Crystal record: Fe3CoB4 (Pc)

Fe3CoB4 was derived from Fe3NiB4 (Imm2; itself made from FeB by substitution) by replacing Ni by Co, then rearranging the Fe and Co atoms into a pattern of space group Pc.

PBEsol: plane-wave DFT (VASP), gave the structure
PET-OMat-S: machine-learned potential, relaxed for itself

Computing times, on virtual CPUs of a shared server
Method | k-points | One run
PBEsol (VASP) | 7×7×7 | 2.6 min on 16 CPUs
PET-OMat-S | n/a | under 1 s on 1 CPU
One run is the wall time to compute the 16-atom cell from scratch, at fixed geometry with those k-points, plus any analysis of its bands, orbitals and charges, which differs between methods.

Bulk Fe3CoB4 (Pc order) was computed with parallel spins. At its relaxed geometry under PBEsol, one antiparallel start ends about 30 meV per magnetic atom higher, and no other order was tried.

The crystal is monoclinic (Pc). Its primitive cell in extended XYZ format, in Å:
16
Lattice="2.9047 2.9047 -0.0006 2.9047 -2.9047 0 -1.4516 -1.4516 -7.3527" pbc="T T T"
B 4.347 -1.452 -2.324
B 1.463 -1.453 -2.347
B 1.453 -0.009 -6
B 1.452 -2.894 -6.024
B 1.449 -0.002 -1.274
B 4.362 0.002 -1.276
B 2.907 0.005 -4.953
B -0.002 -0.003 -4.951
Fe 2.904 0.015 -2.847
Fe 0.002 -0.015 -2.841
Fe 2.908 1.442 -0.756
Fe 4.347 -1.448 -4.432
Fe -0.015 -1.45 -6.518
Fe 2.92 -1.452 -6.524
Co 2.9 -1.442 -0.786
Co 1.463 -1.456 -4.462

Property | PBEsol | PET-OMat-S
Formation energy (eV/atom) | −0.434 | −0.358
Spin moment per atom (μB) | 0.52 | n/a
Volume per atom (Å³) | 7.75 | 7.94
Bulk modulus (GPa) | n/a | 253

It has no band gap in PBEsol, and the states at the Fermi level are mainly Fe d and Co d. Local-orbital LDA in the program CP2K has no result, as it didn't converge within the allowed steps.

At 0 K, PET-OMat-S finds no imaginary vibration in a supercell of 64 atoms. In PBEsol another ordering, of space group Imm2, lies 13 meV/atom lower.